Computed properties of Ba3STe2 (P-3m1)

Ba3STe2 was modelled from Sr3STe2 (P-3m1) by replacing Sr by Ba.

Method
r2SCAN: meta-GGA DFT (VASP), gave the structure
G0W0@LDA: many-body GW (ABINIT), at the r2SCAN geometry

Computing times, on virtual CPUs of a shared Intel Xeon server
Method | k-points | One run
r2SCAN (VASP) | 7×7×2 | not given
GLLB-SC (GPAW) | 7×7×2 | 92 s on 2 CPUs
mTASK (VASP) | 7×7×2 | not given
HSE06 (VASP) | 4×4×1 | not given
M08-HX (VASP) | 4×4×1 | not given
G0W0@LDA (ABINIT) | 3×3×1 | not given
evGW0@r2SCAN (VASP) | 4×4×1 | not given
One run is the wall time to compute the 6-atom cell from scratch, at fixed geometry with those k-points, plus any analysis of its bands, orbitals and charges, which differs between methods.

The G0W0@LDA k-mesh misses a band edge, which was reached by a step of 0.36 eV along the r2SCAN bands. Spin-orbit coupling is left out of the gap, though the crystal holds Te. The formation energy's elemental references include the S8 molecule. A mobility here is the drift mobility that phonons alone allow, with no impurities, defects or alloy disorder; a Hall mobility can be 0.6 to 2 times that. It is from the Boltzmann equation at the r2SCAN geometry, with bands fitted to a separate HSE06 run and spin–orbit coupling added. The phonons and couplings are PBEsol's, as the program for them takes no meta-GGA. The phonons are adjusted to match the speeds of sound and zone-centre vibrations of r2SCAN (VASP), and PBEsol's permittivity is lowered by a rule tuned to measured ones. In tests with r2SCAN the mobility was 0.7 to 1.2 times the highest measured one for the purest crystals (Si, Ge, GaAs and InP). Across 33 crystals this ratio was typically 1.3, as it was with PBEsol, and between 0.8 and 5 in four cases out of five. A change of under about 10% can be numerical.

Structure
The crystal is trigonal (P-3m1). Its primitive cell in JSON:
{"lattice_angstrom": [[4.8288, 0.0, 0.0], [-2.4144, 4.1819, 0.0], [0.0, 0.0, 11.902]], "species": ["S", "Ba", "Ba", "Ba", "Te", "Te"], "fractional": [[0.0, 0.0, 0.5], [0.0, 0.0, 0.0], [0.3333, 0.6667, 0.3532], [0.6667, 0.3333, 0.6468], [0.3333, 0.6667, 0.8235], [0.6667, 0.3333, 0.1765]]}

Properties
Method | Band gap (eV) | Formation energy (eV/atom) | Volume per atom (Å³) | Electron mobility at 300 K (mean over directions), in cm²/(V s)
r2SCAN | 1.95 | −2.196 | 40.06 | 44.4
G0W0@LDA | 2.52 | n/a | n/a | n/a

In r2SCAN the gap is indirect; the valence edge is mainly Te p; the conduction edge is mainly Ba d. The self-consistent evGW0@r2SCAN in the program VASP gives a band gap of 2.97 eV. M08-HX typically makes a semiconductor's gap 2.1 eV too wide. The hybrid M08-HX in the program VASP disagrees on the band gap, giving 4.18 eV. mTASK in the program VASP disagrees on the band gap, giving 3.46 eV.

Stability
At 0 K, r2SCAN finds no imaginary vibration at the zone centre.